Relaxed structures: AgAlGeO4

In AgAlGeO4, one Al atom in 5 was replaced by Zn or Pb. All runs used one cell of 35 atoms, in which the atoms and the lattice relaxed.

AgAlGeO4 (I-4), relaxed in r2SCAN+rVV10:
{"group": "I-4", "cell": {"a": 5.038, "c": 7.78}, "sites": [["Ag", "2a", 0, 0, 0], ["Al", "2b", 0, 0, 0.5], ["Ge", "2c", 0, 0.5, 0.25], ["O", "8g", 0.1446, 0.7473, 0.376]]}

Zn substituting for Al in AgAlGeO4 (I-4), 1 in 5, spin-polarized, relaxed in r2SCAN:
{"group": "I-4", "cell": {"a": 11.317, "c": 7.813}, "sites": [["Ag", "2a", 0, 0, 0], ["Ag", "8g", 0.0939, 0.7001, 0.5003], ["Al", "8g", 0.1009, 0.7003, 0.9954], ["Ge", "2c", 0, 0.5, 0.25], ["Ge", "8g", 0.1042, 0.1998, 0.7555], ["O", "8g", 0.0048, 0.3739, 0.1212], ["O", "8g", 0.0254, 0.8087, 0.8771], ["O", "8g", 0.0732, 0.8763, 0.3662], ["O", "8g", 0.0927, 0.3291, 0.6319], ["O", "8g", 0.2141, 0.7725, 0.1094], ["Zn", "2b", 0, 0, 0.5]]}

Zn substituting for Al in AgAlGeO4 (I-4), 1 in 5, spin-polarized, relaxed in PBEsol:
{"group": "I-4", "cell": {"a": 11.245, "c": 7.848}, "sites": [["Ag", "2a", 0, 0, 0], ["Ag", "8g", 0.0946, 0.6995, 0.4977], ["Al", "8g", 0.1012, 0.7003, 0.9959], ["Ge", "2c", 0, 0.5, 0.25], ["Ge", "8g", 0.1038, 0.1995, 0.7547], ["O", "8g", 0.0076, 0.3724, 0.121], ["O", "8g", 0.0269, 0.8114, 0.8778], ["O", "8g", 0.0711, 0.8746, 0.3659], ["O", "8g", 0.0898, 0.3298, 0.6303], ["O", "8g", 0.2165, 0.7715, 0.1104], ["Zn", "2b", 0, 0, 0.5]]}

Zn substituting for Al in AgAlGeO4 (I-4), 1 in 5, spin-polarized, relaxed in r2SCAN+rVV10:
{"group": "I-4", "cell": {"a": 11.277, "c": 7.751}, "sites": [["Ag", "2a", 0, 0, 0], ["Ag", "8g", 0.0939, 0.6995, 0.5018], ["Al", "8g", 0.1006, 0.7004, 0.9951], ["Ge", "2c", 0, 0.5, 0.25], ["Ge", "8g", 0.1045, 0.1993, 0.7551], ["O", "8g", 0.0061, 0.373, 0.1213], ["O", "8g", 0.0262, 0.81, 0.8763], ["O", "8g", 0.0718, 0.8751, 0.3657], ["O", "8g", 0.092, 0.33, 0.6331], ["O", "8g", 0.2148, 0.7716, 0.1098], ["Zn", "2b", 0, 0, 0.5]]}

Pb substituting for Al in AgAlGeO4 (I-4), 1 in 5, spin-polarized, relaxed in r2SCAN:
{"group": "I-4", "cell": {"a": 11.46, "c": 7.936}, "sites": [["Ag", "2a", 0, 0, 0], ["Ag", "8g", 0.0844, 0.3099, 0.4996], ["Al", "8g", 0.1022, 0.3001, 0.991], ["Ge", "2c", 0, 0.5, 0.25], ["Ge", "8g", 0.1104, 0.7926, 0.7709], ["O", "8g", 0.004, 0.3761, 0.1216], ["O", "8g", 0.0211, 0.1934, 0.8814], ["O", "8g", 0.0798, 0.1373, 0.3453], ["O", "8g", 0.0971, 0.6683, 0.6441], ["O", "8g", 0.2192, 0.2295, 0.093], ["Pb", "2b", 0, 0, 0.5]]}

Pb substituting for Al in AgAlGeO4 (I-4), 1 in 5, spin-polarized, relaxed in PBEsol:
{"group": "I-4", "cell": {"a": 11.368, "c": 7.987}, "sites": [["Ag", "2a", 0, 0, 0], ["Ag", "8g", 0.0852, 0.6903, 0.4981], ["Al", "8g", 0.1023, 0.6998, 0.9923], ["Ge", "2c", 0, 0.5, 0.25], ["Ge", "8g", 0.1097, 0.2072, 0.7697], ["O", "8g", 0.0001, 0.6257, 0.1216], ["O", "8g", 0.023, 0.809, 0.8811], ["O", "8g", 0.0778, 0.8604, 0.345], ["O", "8g", 0.0937, 0.332, 0.6408], ["O", "8g", 0.2217, 0.7694, 0.0948], ["Pb", "2b", 0, 0, 0.5]]}

Pb substituting for Al in AgAlGeO4 (I-4), 1 in 5, spin-polarized, relaxed in r2SCAN+rVV10:
{"group": "I-4", "cell": {"a": 11.409, "c": 7.882}, "sites": [["Ag", "2a", 0, 0, 0], ["Ag", "8g", 0.0837, 0.3102, 0.5006], ["Al", "8g", 0.1018, 0.3, 0.9907], ["Ge", "2c", 0, 0.5, 0.25], ["Ge", "8g", 0.1108, 0.7928, 0.771], ["O", "8g", 0.0024, 0.3752, 0.1217], ["O", "8g", 0.0218, 0.192, 0.8805], ["O", "8g", 0.0788, 0.1385, 0.3447], ["O", "8g", 0.0965, 0.667, 0.6457], ["O", "8g", 0.2201, 0.2306, 0.0929], ["Pb", "2b", 0, 0, 0.5]]}
